Tetragonal Nb4RhPt3 from first principles

The starting structure is a calculated one from the Alexandria database (agm005982539).

Method
r2SCAN: meta-GGA DFT (our DFT code), gave the structure
HSE06: hybrid DFT (our DFT code), at the r2SCAN geometry
PBEsol: plane-wave DFT (our DFT code), relaxed for itself
PET-OMAD-S: machine-learned potential, relaxed for itself

Computing times, on virtual CPUs of a shared AMD EPYC server
Method | k-points | One run
r2SCAN (our DFT code) | 12×12×2 | 54 s on 1 CPU
r2SCAN (VASP) | 12×12×2 | not given
PBEsol (our DFT code) | 12×12×2 | 35 s on 1 CPU
r2SCAN+SOC (our DFT code) | 12×12×2 | 70 s on 2 CPUs
r2SCAN-L (VASP) | 12×12×2 | not given
HSE06 (our DFT code) | 11×11×2 | 37 s on 6 CPUs
PET-OMAD-S | n/a | under 1 s on 1 CPU
One run is the wall time to compute the 8-atom cell from scratch, at fixed geometry with those k-points, plus any analysis of its bands, orbitals and charges, which differs between methods.

HSE06 tends to make a metal's bands too wide and its moments too large, so a GGA is often nearer to measurement. The density of states is a broadened average over interpolated bands, and can be 20% or more from the value at the Fermi level itself.

Structure
The crystal is tetragonal (P4/mmm). Its primitive cell in extended XYZ format, in Å:
8
Lattice="2.8133 0 0 0 2.8133 0 0 0 16.2058" pbc="T T T"
Nb 0 0 1.937
Nb 0 0 14.269
Nb 0 0 6.049
Nb 0 0 10.157
Rh 1.407 1.407 0
Pt 1.407 1.407 8.103
Pt 1.407 1.407 4.012
Pt 1.407 1.407 12.194

Stability
At 0 K, PBEsol finds no imaginary vibration at the zone centre.

Properties
Formation energy (eV/atom): r2SCAN gives −0.643, PBEsol gives −0.612, PET-OMAD-S gives −0.595
Volume per atom (Å³): r2SCAN gives 16.03, PBEsol gives 15.72, PET-OMAD-S gives 15.68
Bulk modulus (GPa): PBEsol gives 253, PET-OMAD-S gives 221
Density of states at E_F (states/eV per atom): r2SCAN gives 0.67, HSE06 gives 0.56, PBEsol gives 0.70
Shear modulus (GPa): PBEsol gives 119, PET-OMAD-S gives 108
Debye temperature from elasticity (K): PBEsol gives 387, PET-OMAD-S gives 369
Highest phonon at Γ (cm⁻¹): PBEsol gives 238, PET-OMAD-S gives 225

It has no band gap in r2SCAN, and the states at the Fermi level are mainly Nb d. It has none in HSE06 either.